Relaxed structures: PtPdSi

Films of PtPdSi with (10-10) faces were cut to different thicknesses. Each has the bulk's composition, and bare surfaces. Indices refer to the conventional cell of the ordered crystal (P-62m). The in-plane lattice was held at the bulk's, and all atoms relaxed.

PtPdSi (P-62m), relaxed in PBEsol (VASP):
{"group": "P-62m", "cell": {"a": 6.415, "c": 3.584}, "sites": [["Pd", "3g", 0, 0.6065, 0.5], ["Pt", "3f", 0, 0.2672, 0], ["Si", "1b", 0, 0, 0.5], ["Si", "2c", "1/3", "2/3", 0]]}

The (10-10) surface of PtPdSi (P-62m), 5.6 Å film, relaxed in PBEsol (VASP):
9
Lattice="6.4149 0 0 0 3.5837 0 0 0 17.3721" pbc="T T F"
Pd 4.787 1.792 6.631
Si 6.373 0 6.877
Pt 2.28 0 7.199
Pt 4.729 0 8.686
Pd 0.604 1.792 8.686
Si 3.069 1.792 8.686
Pt 2.28 0 10.173
Si 6.373 0 10.496
Pd 4.787 1.792 10.741

The (10-10) surface of PtPdSi (P-62m), 11.1 Å film, relaxed in PBEsol (VASP):
18
Lattice="6.4149 0 0 0 3.5837 0 0 0 22.9274" pbc="T T F"
Pd 4.833 1.792 6.67
Si 0.033 0 6.892
Pt 2.393 0 7.185
Pd 0.647 1.792 8.556
Si 3.173 1.792 8.587
Pt 4.871 0 8.802
Pt 2.255 0 10.125
Si 6.353 0 10.602
Pd 4.31 1.792 10.932
Pd 1.103 1.792 11.996
Si 3.145 0 12.325
Pt 5.462 0 12.802
Pt 1.663 0 14.126
Si 6.38 1.792 14.341
Pd 3.855 1.792 14.371
Pt 5.6 0 15.743
Si 3.241 0 16.036
Pd 1.625 1.792 16.257

The (10-10) surface of PtPdSi (P-62m), 16.7 Å film, relaxed in PBEsol (VASP):
27
Lattice="6.4149 0 0 0 3.5837 0 0 0 28.4827" pbc="T T F"
Pd 4.876 1.792 6.67
Si 0.067 0 6.897
Pt 2.419 0 7.196
Pd 0.681 1.792 8.589
Si 3.201 1.792 8.601
Pt 4.891 0 8.788
Pt 2.284 0 10.151
Si 6.383 0 10.579
Pd 4.342 1.792 10.92
Pd 1.195 1.792 12.044
Si 3.147 0 12.378
Pt 5.5 0 12.769
Pt 1.657 0 14.241
Pd 3.821 1.792 14.241
Si 6.358 1.792 14.241
Pt 5.5 0 15.714
Si 3.147 0 16.105
Pd 1.195 1.792 16.438
Pd 4.342 1.792 17.562
Si 6.383 0 17.903
Pt 2.284 0 18.332
Pt 4.891 0 19.695
Pd 0.681 1.792 19.893
Si 3.201 1.792 19.882
Pt 2.419 0 21.287
Si 0.067 0 21.586
Pd 4.876 1.792 21.813

The (10-10) surface of PtPdSi (P-62m), 22.2 Å film, relaxed in PBEsol (VASP):
36
Lattice="6.4149 0 0 0 3.5837 0 0 0 34.038" pbc="T T F"
Pd 4.887 1.792 6.669
Si 0.08 0 6.896
Pt 2.433 0 7.193
Pd 0.693 1.792 8.584
Si 3.213 1.792 8.599
Pt 4.905 0 8.788
Pt 2.296 0 10.146
Si 6.392 0 10.586
Pd 4.357 1.792 10.92
Pd 1.193 1.792 12.031
Si 3.163 0 12.37
Pt 5.507 0 12.781
Pt 1.672 0 14.214
Pd 3.844 1.792 14.28
Si 6.373 1.792 14.254
Pt 5.525 0 15.737
Si 3.167 0 16.082
Pd 1.24 1.792 16.412
Pd 4.447 1.792 17.626
Si 6.374 0 17.956
Pt 2.318 0 18.301
Pt 4.879 0 19.824
Pd 0.636 1.792 19.758
Si 3.166 1.792 19.784
Pt 2.3 0 21.257
Si 6.371 0 21.668
Pd 4.401 1.792 22.007
Pd 1.15 1.792 23.118
Si 3.185 0 23.451
Pt 5.504 0 23.892
Pt 1.697 0 25.25
Si 0.006 1.792 25.439
Pd 3.901 1.792 25.454
Pt 5.641 0 26.845
Si 3.287 0 27.142
Pd 1.68 1.792 27.369
